Relaxed structures: Al3BN4

Hydrostatic pressure was applied to Al3BN4. The atoms and the lattice relaxed at each pressure.

Al3BN4 (P3m1), unstable to distortion according to a learned potential, relaxed in LDA (ABINIT):
{"group": "P3m1", "cell": {"a": 2.963, "c": 9.578}, "sites": [["Al", "1b", "1/3", "2/3", 0.9989], ["Al", "1c", "2/3", "1/3", 0.2621], ["Al", "1c", "2/3", "1/3", 0.7355], ["B", "1b", "1/3", "2/3", 0.5122], ["N", "1b", "1/3", "2/3", 0.1932], ["N", "1b", "1/3", "2/3", 0.6695], ["N", "1c", "2/3", "1/3", 0.4588], ["N", "1c", "2/3", "1/3", 0.9298]]}

Al3BN4 (P3m1), at 2 GPa, relaxed in LDA (ABINIT):
{"group": "P3m1", "cell": {"a": 2.954, "c": 9.554}, "sites": [["Al", "1b", "1/3", "2/3", 0.999], ["Al", "1c", "2/3", "1/3", 0.2621], ["Al", "1c", "2/3", "1/3", 0.7356], ["B", "1b", "1/3", "2/3", 0.512], ["N", "1b", "1/3", "2/3", 0.1932], ["N", "1b", "1/3", "2/3", 0.6695], ["N", "1c", "2/3", "1/3", 0.4588], ["N", "1c", "2/3", "1/3", 0.9298]]}

Al3BN4 (P3m1), at 2 GPa, relaxed in PBE (VASP):
{"group": "P3m1", "cell": {"a": 3.001, "c": 9.688}, "sites": [["Al", "1b", "1/3", "2/3", 0.9989], ["Al", "1c", "2/3", "1/3", 0.2622], ["Al", "1c", "2/3", "1/3", 0.7351], ["B", "1b", "1/3", "2/3", 0.5127], ["N", "1b", "1/3", "2/3", 0.1933], ["N", "1b", "1/3", "2/3", 0.6693], ["N", "1c", "2/3", "1/3", 0.4589], ["N", "1c", "2/3", "1/3", 0.9296]]}

Al3BN4 (P3m1), at 4 GPa, relaxed in LDA (ABINIT):
{"group": "P3m1", "cell": {"a": 2.945, "c": 9.531}, "sites": [["Al", "1b", "1/3", "2/3", 0.9991], ["Al", "1c", "2/3", "1/3", 0.2622], ["Al", "1c", "2/3", "1/3", 0.7357], ["B", "1b", "1/3", "2/3", 0.5118], ["N", "1b", "1/3", "2/3", 0.1932], ["N", "1b", "1/3", "2/3", 0.6695], ["N", "1c", "2/3", "1/3", 0.4588], ["N", "1c", "2/3", "1/3", 0.9298]]}

Al3BN4 (P3m1), at 4 GPa, relaxed in PBE (VASP):
{"group": "P3m1", "cell": {"a": 2.992, "c": 9.662}, "sites": [["Al", "1b", "1/3", "2/3", 0.9989], ["Al", "1c", "2/3", "1/3", 0.2623], ["Al", "1c", "2/3", "1/3", 0.7352], ["B", "1b", "1/3", "2/3", 0.5125], ["N", "1b", "1/3", "2/3", 0.1933], ["N", "1b", "1/3", "2/3", 0.6693], ["N", "1c", "2/3", "1/3", 0.4589], ["N", "1c", "2/3", "1/3", 0.9296]]}

Al3BN4 (P3m1), at 6 GPa, relaxed in LDA (ABINIT):
{"group": "P3m1", "cell": {"a": 2.937, "c": 9.508}, "sites": [["Al", "1b", "1/3", "2/3", 0.9991], ["Al", "1c", "2/3", "1/3", 0.2622], ["Al", "1c", "2/3", "1/3", 0.7358], ["B", "1b", "1/3", "2/3", 0.5116], ["N", "1b", "1/3", "2/3", 0.1932], ["N", "1b", "1/3", "2/3", 0.6695], ["N", "1c", "2/3", "1/3", 0.4588], ["N", "1c", "2/3", "1/3", 0.9298]]}

Al3BN4 (P3m1), at 6 GPa, relaxed in PBE (VASP):
{"group": "P3m1", "cell": {"a": 2.983, "c": 9.638}, "sites": [["Al", "1b", "1/3", "2/3", 0.999], ["Al", "1c", "2/3", "1/3", 0.2623], ["Al", "1c", "2/3", "1/3", 0.7353], ["B", "1b", "1/3", "2/3", 0.5123], ["N", "1b", "1/3", "2/3", 0.1933], ["N", "1b", "1/3", "2/3", 0.6693], ["N", "1c", "2/3", "1/3", 0.4589], ["N", "1c", "2/3", "1/3", 0.9296]]}
